Tetragonal TiReFeCo from first principles

The starting structure is that of CoFe (Pm-3m), with half of the Co replaced by Ti and half of the Fe replaced by Re in one ordered arrangement.

We optimised the atoms and lattice with plane-wave LDA in VASP, keeping the symmetry. We then ran PBEsol (GPAW) on the result. For comparison we relaxed it with the machine-learned potential PET-OMat-S.

Computing times, on virtual CPUs of a shared server
Method | k-points | One run
LDA (VASP) | 12×12×6 | not given
PBEsol (GPAW) | 12×12×6 | 5.9 min on 2 CPUs
PET-OMat-S | n/a | under 1 s on 1 CPU
One run is the wall time to compute the 4-atom cell from scratch, at fixed geometry with those k-points, plus any analysis of its bands, orbitals and charges, which differs between methods.

The density of states is a broadened average over interpolated bands, and can be 20% or more from the value at the Fermi level itself. The Fermi velocity is from interpolated bands, which at times puts it 10 to 20% too low. Bulk TiReFeCo was computed with parallel spins. At its relaxed geometry under LDA, one antiparallel start ends within 15 meV per magnetic atom, so the true order is left open.

The crystal is tetragonal (P4mm). Its primitive cell in POSCAR format:
TiReFeCo
1.0
2.9435 0 0
0 2.9435 0
0 0 5.6513
Ti Fe Co Re
1 1 1 1
Direct
0.5 0.5 0.2221
0 0 0.9987
0.5 0.5 0.756
0 0 0.5232

Formation energy (eV/atom): LDA gives −0.087, PET-OMat-S gives −0.055
Spin moment per atom (μB): LDA gives 0.47, PBEsol gives 0.57
Volume per atom (Å³): LDA gives 12.24, PET-OMat-S gives 13.31
Bulk modulus (GPa): PET-OMat-S gives 177
Density of states at E_F (states/eV per atom): LDA gives 1.32, PBEsol gives 1.24
Highest phonon at Γ (cm⁻¹): LDA gives 286, PET-OMat-S gives 267
Mean Fermi velocity (10⁵ m/s): LDA gives 1.8, PBEsol gives 1.9

It has no band gap in LDA, and the states at the Fermi level are mainly Co d and Fe d. In Quantum ESPRESSO, LDA gives a spin moment per atom of 0.52 μB.

At 0 K, LDA finds no imaginary vibration at the zone centre.